Relaxed structures: AgCuGa2Se2Te2

In AgCuGa2Se2Te2, one Te atom in 10 was replaced by Sb or I. All runs used one cell of 40 atoms, in which the atoms and the lattice relaxed.

AgCuGa2Se2Te2 (C2), relaxed in r2SCAN (our DFT code):
{"group": "C2", "cell": {"a": 8.43, "b": 11.62, "c": 5.944, "beta": 134.25}, "sites": [["Ag", "2a", 0, 0.9935, 0], ["Cu", "2b", 0, 0.7711, 0.5], ["Ga", "2a", 0, 0.502, 0], ["Ga", "2b", 0, 0.2645, 0.5], ["Se", "4c", 0.2308, 0.378, 0.4654], ["Te", "4c", 0.2378, 0.6403, 0.9865]]}

AgCuGa2Se2Te2 (C2), relaxed in r2SCAN+D3(BJ)-ATM (our DFT code):
{"group": "C2", "cell": {"a": 8.39, "b": 11.567, "c": 5.916, "beta": 134.23}, "sites": [["Ag", "2a", 0, 0.993, 0], ["Cu", "2b", 0, 0.7714, 0.5], ["Ga", "2a", 0, 0.5021, 0], ["Ga", "2b", 0, 0.2644, 0.5], ["Se", "4c", 0.231, 0.378, 0.4655], ["Te", "4c", 0.2378, 0.6403, 0.986]]}

Sb substituting for Te in AgCuGa2Se2Te2 (C2), 1 in 10, relaxed in r2SCAN (our DFT code):
40
Lattice="4.0736 -5.8174 -8.5145 4.1102 5.8427 -8.5142 8.4134 -5.8037 4.2861" pbc="T T T"
Se 8.184 -1.429 -14.75
Te 14.463 -4.142 -12.79
Ga 8.36 0.017 -12.763
Te 6.266 1.676 -12.701
Se 8.215 -1.42 -10.775
Ga 6.144 -2.75 -10.658
Cu 10.337 -2.649 -10.609
Cu 6.171 3.195 -10.64
Te 6.119 1.65 -8.577
Ga 8.269 -5.789 -8.515
Ag 12.528 -5.82 -8.47
Te 6.221 -4.166 -8.458
Te 10.332 -4.169 -8.542
Ag 8.299 -0.03 -8.543
Ag 4.126 5.761 -8.486
Se 8.234 -7.237 -6.53
Se 4.097 -1.405 -6.512
Se 12.47 -1.375 -6.492
Ga 10.387 -2.704 -6.368
Cu 6.218 -2.634 -6.376
Ga 6.185 3.079 -6.383
Cu 10.358 -8.453 -6.338
Se 12.478 -7.209 -6.218
Se 8.328 -1.35 -6.239
Sb 6.226 -4.165 -4.387
Ag 8.295 -5.9 -4.264
Ga 12.496 -5.793 -4.222
Te 10.423 -4.164 -4.18
Ag 4.143 -0.062 -4.217
Ga 8.342 0.045 -4.216
Te 6.286 1.658 -4.182
Ga 6.268 -2.788 -2.182
Se 8.332 -1.363 -2.224
Ga 10.422 -8.552 -2.085
Cu 10.404 -2.643 -2.114
Se 8.324 -7.211 -1.966
Se 4.182 -1.419 -1.959
Ga 8.335 -5.777 0.036
Te 10.4 -4.175 -0.046
Te 6.31 -4.137 0.089

Sb substituting for Te in AgCuGa2Se2Te2 (C2), 1 in 10, relaxed in PBEsol (our DFT code):
40
Lattice="4.0513 -5.8152 -8.4196 4.0806 5.8205 -8.409 8.339 -5.7927 4.2189" pbc="T T T"
Se 8.105 -1.437 -14.606
Te 14.371 -4.157 -12.667
Ga 8.294 0.032 -12.631
Te 6.182 1.637 -12.523
Se 8.181 -1.418 -10.635
Ga 6.108 -2.752 -10.54
Cu 10.257 -2.647 -10.493
Cu 6.133 3.18 -10.51
Te 10.264 -4.175 -8.47
Te 6.102 1.632 -8.49
Ga 8.203 -5.789 -8.426
Ag 12.405 -5.829 -8.383
Ga 4.063 0.004 -8.404
Ag 8.233 -0.045 -8.444
Ag 4.092 5.749 -8.386
Te 6.157 -4.169 -8.344
Se 8.199 -7.236 -6.44
Se 4.097 -1.414 -6.402
Se 12.398 -1.385 -6.398
Cu 10.286 -8.448 -6.281
Ga 10.311 -2.715 -6.301
Cu 6.185 -2.619 -6.324
Ga 6.133 3.069 -6.307
Se 12.359 -7.21 -6.182
Se 8.244 -1.359 -6.195
Sb 6.217 -4.177 -4.37
Ag 8.247 -5.905 -4.22
Ag 4.105 -0.058 -4.176
Ga 8.27 0.038 -4.169
Te 10.331 -4.177 -4.125
Te 6.213 1.644 -4.113
Ga 6.214 -2.8 -2.178
Se 8.278 -1.373 -2.175
Ga 10.341 -8.548 -2.068
Cu 10.316 -2.638 -2.107
Se 8.24 -7.21 -1.98
Se 4.131 -1.42 -1.972
Te 10.329 -4.172 -0.081
Ga 8.265 -5.771 0.018
Te 6.237 -4.143 0.094

Sb substituting for Te in AgCuGa2Se2Te2 (C2), 1 in 10, relaxed in r2SCAN+D3(BJ)-ATM (our DFT code):
40
Lattice="4.0494 -5.7908 -8.477 4.0885 5.8197 -8.4779 8.37 -5.7774 4.2706" pbc="T T T"
Se 8.134 -1.42 -14.686
Te 14.389 -4.12 -12.735
Ga 8.318 0.017 -12.706
Te 6.237 1.674 -12.644
Se 8.169 -1.412 -10.726
Ga 6.106 -2.739 -10.612
Cu 10.28 -2.631 -10.559
Cu 6.136 3.19 -10.593
Ga 8.226 -5.759 -8.477
Te 10.282 -4.149 -8.505
Ag 8.255 -0.03 -8.506
Te 6.085 1.645 -8.544
Ag 12.47 -5.795 -8.43
Te 6.184 -4.144 -8.417
Ag 4.107 5.731 -8.45
Se 8.187 -7.205 -6.502
Se 4.075 -1.396 -6.483
Se 12.404 -1.365 -6.461
Ga 6.15 3.065 -6.356
Cu 10.299 -8.408 -6.305
Ga 10.331 -2.691 -6.338
Cu 6.186 -2.613 -6.348
Se 12.408 -7.174 -6.19
Se 8.282 -1.338 -6.213
Sb 6.196 -4.145 -4.37
Ag 8.252 -5.884 -4.246
Ga 12.427 -5.763 -4.2
Te 10.361 -4.142 -4.157
Ag 4.123 -0.067 -4.199
Ga 8.298 0.049 -4.197
Te 6.25 1.654 -4.16
Ga 6.235 -2.776 -2.171
Se 8.287 -1.353 -2.211
Ga 10.366 -8.514 -2.073
Cu 10.347 -2.625 -2.101
Se 8.277 -7.178 -1.955
Se 4.159 -1.412 -1.95
Ga 8.289 -5.749 0.04
Te 10.348 -4.156 -0.045
Te 6.273 -4.114 0.093

Sb substituting for Te in AgCuGa2Se2Te2 (C2), 1 in 10, relaxed in HSE06 (VASP):
40
Lattice="4.0908 -5.8246 -8.5474 4.1261 5.8465 -8.5455 8.4465 -5.8095 4.3007" pbc="T T T"
Se 8.238 -1.437 -14.803
Te 14.515 -4.156 -12.827
Ga 8.402 -0.018 -12.807
Te 6.328 1.677 -12.772
Se 8.229 -1.426 -10.814
Ga 6.164 -2.754 -10.695
Cu 10.381 -2.67 -10.651
Cu 6.196 3.19 -10.682
Te 10.371 -4.182 -8.555
Ag 8.322 -0.016 -8.572
Te 6.123 1.643 -8.597
Ga 8.307 -5.798 -8.547
Ag 12.594 -5.804 -8.502
Te 6.256 -4.181 -8.506
Ag 4.142 5.776 -8.519
Se 8.244 -7.241 -6.561
Se 4.093 -1.401 -6.545
Se 12.499 -1.377 -6.525
Cu 10.405 -8.472 -6.367
Ga 10.425 -2.703 -6.394
Cu 6.249 -2.641 -6.411
Ga 6.211 3.077 -6.411
Se 8.381 -1.347 -6.257
Se 12.548 -7.21 -6.241
Sb 6.226 -4.157 -4.39
Ag 8.322 -5.907 -4.283
Ga 12.534 -5.803 -4.241
Te 10.453 -4.174 -4.212
Ag 4.161 -0.05 -4.232
Ga 8.376 0.04 -4.233
Te 6.321 1.65 -4.218
Ga 6.294 -2.778 -2.179
Se 8.349 -1.356 -2.235
Ga 10.467 -8.557 -2.104
Cu 10.44 -2.657 -2.116
Se 8.379 -7.215 -1.968
Se 4.219 -1.413 -1.959
Ga 8.365 -5.787 0.036
Te 10.431 -4.188 -0.025
Te 6.34 -4.15 0.072

I substituting for Te in AgCuGa2Se2Te2 (C2), 1 in 10, relaxed in r2SCAN (our DFT code):
40
Lattice="4.1128 -5.87 -8.5401 4.13 5.8584 -8.5237 8.473 -5.8459 4.2816" pbc="T T T"
Se 8.275 -1.472 -14.846
Te 14.571 -4.2 -12.86
Ga 8.137 -0.131 -12.829
Te 6.252 1.672 -12.723
Se 8.297 -1.463 -10.796
Ga 6.168 -2.777 -10.653
Cu 10.425 -2.697 -10.655
Cu 6.223 3.177 -10.632
Te 10.393 -4.217 -8.584
Te 6.176 1.624 -8.592
Ag 12.574 -5.897 -8.509
Ga 8.321 -5.822 -8.532
Te 6.247 -4.23 -8.457
Ag 8.314 -0.1 -8.526
Se 8.333 -7.3 -6.569
Cu 6.28 -2.565 -6.527
Se 4.132 -1.418 -6.533
Se 12.58 -1.44 -6.531
Cu 10.457 -8.538 -6.406
Ga 10.472 -2.76 -6.389
Ga 6.273 3.069 -6.396
Se 12.56 -7.273 -6.248
Se 8.378 -1.417 -6.228
Ag 8.505 -6.06 -4.29
Ga 12.58 -5.833 -4.254
I 6.173 -4.215 -4.283
Ag 4.174 -0.059 -4.269
Ag 12.588 -0.067 -4.285
Ga 8.4 0.053 -4.253
Te 10.515 -4.207 -4.186
Te 6.328 1.649 -4.184
Se 8.477 -1.38 -2.251
Ga 10.506 -8.606 -2.143
Cu 10.535 -2.701 -2.107
Se 8.393 -7.284 -1.974
Ga 6.35 -2.6 -1.957
Se 4.18 -1.396 -1.983
Ga 8.431 -5.836 0.018
Te 10.482 -4.206 -0.029
Te 6.346 -4.242 0.1

I substituting for Te in AgCuGa2Se2Te2 (C2), 1 in 10, relaxed in PBEsol (our DFT code):
40
Lattice="4.0905 -5.8612 -8.4484 4.1029 5.8485 -8.4336 8.3756 -5.8404 4.2131" pbc="T T T"
Se 8.202 -1.466 -14.717
Te 14.464 -4.206 -12.765
Ga 8.074 -0.131 -12.691
Te 6.192 1.668 -12.575
Se 8.261 -1.46 -10.652
Cu 10.34 -2.689 -10.555
Ga 6.131 -2.775 -10.536
Cu 6.183 3.176 -10.525
Ga 8.264 -5.817 -8.45
Te 10.332 -4.217 -8.526
Te 6.144 1.618 -8.524
Ag 12.466 -5.895 -8.44
Te 6.191 -4.233 -8.351
Ag 8.242 -0.091 -8.44
Se 8.287 -7.286 -6.479
Se 12.487 -1.436 -6.455
Cu 10.361 -8.522 -6.358
Cu 6.221 -2.604 -6.42
Se 4.127 -1.423 -6.441
Ga 10.381 -2.762 -6.338
Ga 6.222 3.061 -6.335
Se 12.422 -7.267 -6.232
Se 8.282 -1.423 -6.206
Ag 8.391 -6.008 -4.256
I 6.133 -4.205 -4.262
Ag 12.466 -0.062 -4.258
Ga 12.457 -5.832 -4.231
Ag 4.139 -0.058 -4.234
Ga 8.316 0.046 -4.231
Te 10.398 -4.207 -4.141
Te 6.25 1.639 -4.131
Se 8.411 -1.383 -2.221
Ga 10.399 -8.597 -2.149
Cu 10.429 -2.695 -2.102
Se 8.287 -7.269 -2.003
Se 4.124 -1.395 -2.002
Ga 6.286 -2.605 -1.95
Te 10.396 -4.206 -0.066
Ga 8.347 -5.829 -0.004
Te 6.263 -4.241 0.098

I substituting for Te in AgCuGa2Se2Te2 (C2), 1 in 10, relaxed in r2SCAN+D3(BJ)-ATM (our DFT code):
40
Lattice="4.0945 -5.8451 -8.5046 4.1061 5.8285 -8.4875 8.4353 -5.8223 4.2646" pbc="T T T"
Se 8.235 -1.468 -14.783
Te 14.503 -4.187 -12.808
Ga 8.096 -0.131 -12.774
Te 6.217 1.663 -12.669
Se 8.259 -1.459 -10.748
Ga 6.139 -2.767 -10.607
Cu 10.374 -2.685 -10.611
Cu 6.191 3.161 -10.588
Te 6.147 1.613 -8.557
Ag 12.515 -5.884 -8.471
Ga 8.284 -5.798 -8.498
Te 10.349 -4.202 -8.55
Ag 8.27 -0.112 -8.485
Te 6.217 -4.215 -8.42
Se 8.296 -7.269 -6.541
Cu 6.248 -2.561 -6.493
Se 4.112 -1.417 -6.506
Se 12.522 -1.44 -6.501
Cu 10.407 -8.499 -6.382
Ga 10.424 -2.754 -6.362
Ga 6.241 3.05 -6.369
Se 12.501 -7.246 -6.221
Se 8.338 -1.418 -6.2
Ag 8.457 -6.033 -4.273
I 6.15 -4.197 -4.266
Ag 4.152 -0.069 -4.252
Ag 12.524 -0.079 -4.265
Ga 12.52 -5.811 -4.234
Te 10.464 -4.192 -4.165
Ga 8.358 0.05 -4.236
Te 6.293 1.638 -4.163
Se 8.437 -1.378 -2.241
Ga 10.455 -8.572 -2.135
Cu 10.484 -2.689 -2.096
Se 8.354 -7.251 -1.966
Se 4.163 -1.393 -1.977
Ga 6.321 -2.595 -1.95
Ga 8.394 -5.81 0.02
Te 10.439 -4.19 -0.028
Te 6.315 -4.225 0.1

I substituting for Te in AgCuGa2Se2Te2 (C2), 1 in 10, relaxed in HSE06 (VASP):
40
Lattice="4.1291 -5.8665 -8.562 4.1446 5.8556 -8.5469 8.5201 -5.8445 4.3006" pbc="T T T"
Se 8.333 -1.467 -14.883
Te 14.63 -4.205 -12.872
Ga 8.162 -0.139 -12.865
Te 6.282 1.666 -12.774
Se 8.308 -1.462 -10.829
Ga 6.194 -2.776 -10.678
Cu 10.477 -2.702 -10.68
Cu 6.251 3.168 -10.657
Te 10.431 -4.221 -8.585
Te 6.194 1.617 -8.597
Ag 12.631 -5.881 -8.527
Ga 8.359 -5.822 -8.548
Te 6.283 -4.234 -8.491
Ag 8.354 -0.081 -8.549
Se 8.353 -7.293 -6.583
Se 4.126 -1.414 -6.554
Cu 6.305 -2.582 -6.524
Se 12.617 -1.439 -6.549
Cu 10.513 -8.538 -6.416
Ga 10.52 -2.756 -6.401
Ga 6.303 3.068 -6.411
Se 12.647 -7.265 -6.253
Se 8.436 -1.414 -6.238
Ag 8.535 -6.028 -4.301
Ga 12.644 -5.835 -4.257
I 6.183 -4.222 -4.265
Ag 12.651 -0.054 -4.294
Ag 4.193 -0.04 -4.28
Ga 8.441 0.048 -4.264
Te 10.58 -4.212 -4.208
Te 6.368 1.641 -4.209
Se 8.494 -1.379 -2.261
Ga 10.56 -8.602 -2.143
Cu 10.589 -2.706 -2.105
Se 8.462 -7.276 -1.974
Ga 6.381 -2.598 -1.953
Se 4.225 -1.389 -1.98
Ga 8.477 -5.841 0.022
Te 10.527 -4.212 -0.006
Te 6.392 -4.25 0.09
